Computed properties of ZrWGeSi3 (Amm2)

ZrWGeSi3 was modelled from TaWGeSi3 (Amm2; itself made from WSi2 by substitution) by replacing Ta by Zr.

The geometry is from PBEsol (GPAW, 550 eV cutoff) under symmetry constraints. Values from the machine-learned potential PET-OMAD-S follow a separate relaxation.

Computing times, on virtual CPUs of a shared server
Method | k-points | One run
PBEsol (GPAW) | 8×9×9 | 2.8 min on 2 CPUs
PET-OMAD-S | n/a | under 1 s on 1 CPU
One run is the wall time to compute the 6-atom cell from scratch, at fixed geometry with those k-points, plus any analysis of its bands, orbitals and charges, which differs between methods.

The density of states is a broadened average over interpolated bands, and can be 20% or more from the value at the Fermi level itself.

The crystal is orthorhombic (Amm2). Its primitive cell in POSCAR format:
ZrWGeSi3
1.0
4.6686 0 0
0 -2.3339 -4.1451
0 2.3339 -4.1451
Si Ge Zr W
3 1 1 1
Direct
0 0.3336 0.3336
0 0.6682 0.6682
0.5 0.8316 0.8316
0.5 0.1697 0.1697
0.5 0.5003 0.5003
0 0.9967 0.9967

Property | PBEsol | PET-OMAD-S
Formation energy (eV/atom) | −0.364 | −0.356
Volume per atom (Å³) | 15.06 | 15.03
Bulk modulus (GPa) | n/a | 161
Density of states at E_F (states/eV per atom) | 0.35 | n/a

It has no band gap in PBEsol, and the states at the Fermi level are mainly Zr d and W d. Local-orbital PBE in the program CP2K disagrees on the formation energy, giving −0.235 eV/atom.

At 0 K, PET-OMAD-S finds no imaginary vibration in a supercell of 48 atoms.